Relaxed structures: LaIr3Ni2

In LaIr3Ni2, every Ir atom was replaced by Ru or Pd. Each began in the structure of LaIr3Ni2, and the atoms and the lattice relaxed within its symmetry.

LaIr3Ni2 (P6/mmm), relaxed in PBEsol (VASP):
{"group": "P6/mmm", "cell": {"a": 5.238, "c": 4.022}, "sites": [["Ir", "3g", 0, 0.5, 0.5], ["La", "1a", 0, 0, 0], ["Ni", "2c", "1/3", "2/3", 0]]}

LaIr3Ni2 (P6/mmm), relaxed in N12 (VASP):
{"group": "P6/mmm", "cell": {"a": 5.236, "c": 4.034}, "sites": [["Ir", "3g", 0, 0.5, 0.5], ["La", "1a", 0, 0, 0], ["Ni", "2c", "1/3", "2/3", 0]]}

LaRu3Ni2 (P6/mmm), relaxed in PBEsol (VASP):
{"group": "P6/mmm", "cell": {"a": 5.109, "c": 4.146}, "sites": [["La", "1a", 0, 0, 0], ["Ni", "2c", "1/3", "2/3", 0], ["Ru", "3g", 0, 0.5, 0.5]]}

LaPd3Ni2 (P6/mmm), unstable to distortion according to a learned potential, relaxed in PBEsol (VASP):
{"group": "P6/mmm", "cell": {"a": 5.274, "c": 4.054}, "sites": [["La", "1a", 0, 0, 0], ["Ni", "2c", "1/3", "2/3", 0], ["Pd", "3g", 0, 0.5, 0.5]]}

LaPd3Ni2 (P6/mmm), unstable to distortion according to a learned potential, relaxed in N12 (VASP):
{"group": "P6/mmm", "cell": {"a": 5.309, "c": 4.056}, "sites": [["La", "1a", 0, 0, 0], ["Ni", "2c", "1/3", "2/3", 0], ["Pd", "3g", 0, 0.5, 0.5]]}
